Relaxed structures: HfMo2O8

Biaxial strain was applied to HfMo2O8 in the (001) plane. Positive strain is tensile. The atoms and the rest of the lattice relaxed, so that the only stress is the imposed one.

HfMo2O8 (C2/c), relaxed in r2SCAN+rVV10:
{"group": "C2/c", "cell": {"a": 11.464, "b": 7.794, "c": 7.407, "beta": 122.23}, "sites": [["Hf", "4e", 0, 0.0191, 0.75], ["Mo", "8f", 0.2193, 0.278, 0.2572], ["O", "8f", 0.0926, 0.1123, 0.0801], ["O", "8f", 0.1365, 0.466, 0.161], ["O", "8f", 0.144, 0.2065, 0.7886], ["O", "8f", 0.1525, 0.1663, 0.4382]]}

HfMo2O8 (C2/c), -2% biaxial strain in the (001) plane, relaxed in PBEsol:
{"group": "C2/c", "cell": {"a": 11.227, "b": 7.674, "c": 7.42, "beta": 120.77}, "sites": [["Hf", "4e", 0, 0.0187, 0.75], ["Mo", "8f", 0.2192, 0.2774, 0.2597], ["O", "8f", 0.0914, 0.1141, 0.0817], ["O", "8f", 0.1376, 0.4697, 0.1652], ["O", "8f", 0.1419, 0.2098, 0.7886], ["O", "8f", 0.1538, 0.1631, 0.4407]]}

HfMo2O8 (C2/c), -2% biaxial strain in the (001) plane, relaxed in r2SCAN:
{"group": "C2/c", "cell": {"a": 11.223, "b": 7.724, "c": 7.451, "beta": 120.93}, "sites": [["Hf", "4e", 0, 0.0191, 0.75], ["Mo", "8f", 0.2177, 0.2786, 0.2593], ["O", "8f", 0.0924, 0.114, 0.0822], ["O", "8f", 0.1341, 0.468, 0.1661], ["O", "8f", 0.1435, 0.2076, 0.7887], ["O", "8f", 0.1536, 0.1628, 0.4402]]}

HfMo2O8 (C2/c), -2% biaxial strain in the (001) plane, relaxed in r2SCAN+rVV10:
{"group": "C2/c", "cell": {"a": 11.235, "b": 7.637, "c": 7.413, "beta": 120.93}, "sites": [["Hf", "4e", 0, 0.0193, 0.75], ["Mo", "8f", 0.2193, 0.2783, 0.2588], ["O", "8f", 0.0921, 0.1133, 0.0822], ["O", "8f", 0.1373, 0.4706, 0.162], ["O", "8f", 0.1423, 0.2112, 0.7902], ["O", "8f", 0.1526, 0.1651, 0.4401]]}

HfMo2O8 (C2/c), -1% biaxial strain in the (001) plane, relaxed in PBEsol:
{"group": "C2/c", "cell": {"a": 11.342, "b": 7.752, "c": 7.415, "beta": 121.43}, "sites": [["Hf", "4e", 0, 0.0188, 0.75], ["Mo", "8f", 0.219, 0.2773, 0.2588], ["O", "8f", 0.0916, 0.1136, 0.0806], ["O", "8f", 0.1369, 0.4674, 0.1646], ["O", "8f", 0.1429, 0.2072, 0.7878], ["O", "8f", 0.1538, 0.1638, 0.4396]]}

HfMo2O8 (C2/c), -1% biaxial strain in the (001) plane, relaxed in r2SCAN:
{"group": "C2/c", "cell": {"a": 11.337, "b": 7.803, "c": 7.446, "beta": 121.6}, "sites": [["Hf", "4e", 0, 0.0191, 0.75], ["Mo", "8f", 0.2177, 0.2783, 0.2584], ["O", "8f", 0.0926, 0.1134, 0.081], ["O", "8f", 0.1338, 0.4655, 0.1652], ["O", "8f", 0.1443, 0.2055, 0.7879], ["O", "8f", 0.1535, 0.1636, 0.4392]]}

HfMo2O8 (C2/c), -1% biaxial strain in the (001) plane, relaxed in r2SCAN+rVV10:
{"group": "C2/c", "cell": {"a": 11.349, "b": 7.715, "c": 7.408, "beta": 121.57}, "sites": [["Hf", "4e", 0, 0.0192, 0.75], ["Mo", "8f", 0.2193, 0.2781, 0.258], ["O", "8f", 0.0922, 0.1128, 0.0811], ["O", "8f", 0.137, 0.4684, 0.1617], ["O", "8f", 0.1431, 0.2089, 0.7893], ["O", "8f", 0.1526, 0.1656, 0.4392]]}

HfMo2O8 (C2/c), +1% biaxial strain in the (001) plane, relaxed in PBEsol:
{"group": "C2/c", "cell": {"a": 11.571, "b": 7.908, "c": 7.417, "beta": 122.78}, "sites": [["Hf", "4e", 0, 0.0187, 0.75], ["Mo", "8f", 0.2188, 0.2773, 0.2573], ["O", "8f", 0.0925, 0.1125, 0.0785], ["O", "8f", 0.1349, 0.4625, 0.1627], ["O", "8f", 0.1451, 0.2018, 0.7867], ["O", "8f", 0.1535, 0.1653, 0.4374]]}

HfMo2O8 (C2/c), +1% biaxial strain in the (001) plane, relaxed in r2SCAN:
{"group": "C2/c", "cell": {"a": 11.566, "b": 7.961, "c": 7.447, "beta": 122.97}, "sites": [["Hf", "4e", 0, 0.019, 0.75], ["Mo", "8f", 0.218, 0.2779, 0.257], ["O", "8f", 0.0937, 0.1121, 0.0789], ["O", "8f", 0.1326, 0.4602, 0.1625], ["O", "8f", 0.1461, 0.2011, 0.7867], ["O", "8f", 0.1531, 0.1651, 0.437]]}

HfMo2O8 (C2/c), +1% biaxial strain in the (001) plane, relaxed in r2SCAN+rVV10:
{"group": "C2/c", "cell": {"a": 11.579, "b": 7.871, "c": 7.41, "beta": 122.89}, "sites": [["Hf", "4e", 0, 0.0189, 0.75], ["Mo", "8f", 0.2194, 0.2779, 0.2565], ["O", "8f", 0.0931, 0.1117, 0.0792], ["O", "8f", 0.1358, 0.4636, 0.1601], ["O", "8f", 0.1449, 0.2042, 0.7879], ["O", "8f", 0.1524, 0.1669, 0.4372]]}

HfMo2O8 (C2/c), +2% biaxial strain in the (001) plane, relaxed in PBEsol:
{"group": "C2/c", "cell": {"a": 11.685, "b": 7.987, "c": 7.425, "beta": 123.49}, "sites": [["Hf", "4e", 0, 0.0186, 0.75], ["Mo", "8f", 0.2188, 0.2775, 0.2567], ["O", "8f", 0.0932, 0.112, 0.0773], ["O", "8f", 0.1336, 0.4599, 0.1614], ["O", "8f", 0.1464, 0.199, 0.7863], ["O", "8f", 0.1532, 0.166, 0.4361]]}

HfMo2O8 (C2/c), +2% biaxial strain in the (001) plane, relaxed in r2SCAN:
{"group": "C2/c", "cell": {"a": 11.681, "b": 8.039, "c": 7.455, "beta": 123.68}, "sites": [["Hf", "4e", 0, 0.019, 0.75], ["Mo", "8f", 0.2182, 0.2778, 0.2565], ["O", "8f", 0.0945, 0.1116, 0.0777], ["O", "8f", 0.1316, 0.4575, 0.1609], ["O", "8f", 0.1471, 0.1987, 0.7862], ["O", "8f", 0.1529, 0.1658, 0.4358]]}

HfMo2O8 (C2/c), +2% biaxial strain in the (001) plane, relaxed in r2SCAN+rVV10:
{"group": "C2/c", "cell": {"a": 11.693, "b": 7.949, "c": 7.417, "beta": 123.57}, "sites": [["Hf", "4e", 0, 0.0186, 0.75], ["Mo", "8f", 0.2195, 0.2778, 0.256], ["O", "8f", 0.0938, 0.1112, 0.0782], ["O", "8f", 0.1349, 0.461, 0.1589], ["O", "8f", 0.1459, 0.2017, 0.7874], ["O", "8f", 0.1522, 0.1676, 0.436]]}

HfMo2O8 (C2/c), +2% biaxial strain in the (001) plane, other dimensions held, relaxed in HSE06:
{"group": "C2/c", "cell": {"a": 11.558, "b": 8.174, "c": 7.494, "beta": 122.78}, "sites": [["Hf", "4e", 0, 0.0187, 0.75], ["Mo", "8f", 0.2141, 0.2772, 0.2579], ["O", "8f", 0.0947, 0.1139, 0.0776], ["O", "8f", 0.1243, 0.4493, 0.1694], ["O", "8f", 0.1505, 0.1928, 0.7834], ["O", "8f", 0.1564, 0.1606, 0.4373]]}

HfMo2O8 (C2/c), +2% biaxial strain in the (001) plane, other dimensions held, relaxed in PBEsol:
{"group": "C2/c", "cell": {"a": 11.685, "b": 7.987, "c": 7.456, "beta": 122.61}, "sites": [["Hf", "4e", 0, 0.018, 0.75], ["Mo", "8f", 0.2182, 0.2769, 0.2578], ["O", "8f", 0.0926, 0.1138, 0.0772], ["O", "8f", 0.1343, 0.4598, 0.1667], ["O", "8f", 0.1466, 0.1973, 0.7848], ["O", "8f", 0.1546, 0.1639, 0.4372]]}

HfMo2O8 (C2/c), +2% biaxial strain in the (001) plane, other dimensions held, relaxed in r2SCAN:
{"group": "C2/c", "cell": {"a": 11.681, "b": 8.039, "c": 7.486, "beta": 122.78}, "sites": [["Hf", "4e", 0, 0.0184, 0.75], ["Mo", "8f", 0.2173, 0.2775, 0.2575], ["O", "8f", 0.0936, 0.1136, 0.0775], ["O", "8f", 0.132, 0.4576, 0.1664], ["O", "8f", 0.1476, 0.1968, 0.785], ["O", "8f", 0.1543, 0.1636, 0.4368]]}

HfMo2O8 (C2/c), +2% biaxial strain in the (001) plane, other dimensions held, relaxed in r2SCAN+rVV10:
{"group": "C2/c", "cell": {"a": 11.693, "b": 7.949, "c": 7.449, "beta": 122.73}, "sites": [["Hf", "4e", 0, 0.0182, 0.75], ["Mo", "8f", 0.2186, 0.2777, 0.257], ["O", "8f", 0.0929, 0.1134, 0.0777], ["O", "8f", 0.1352, 0.4613, 0.1645], ["O", "8f", 0.1466, 0.1996, 0.7863], ["O", "8f", 0.1536, 0.1653, 0.437]]}
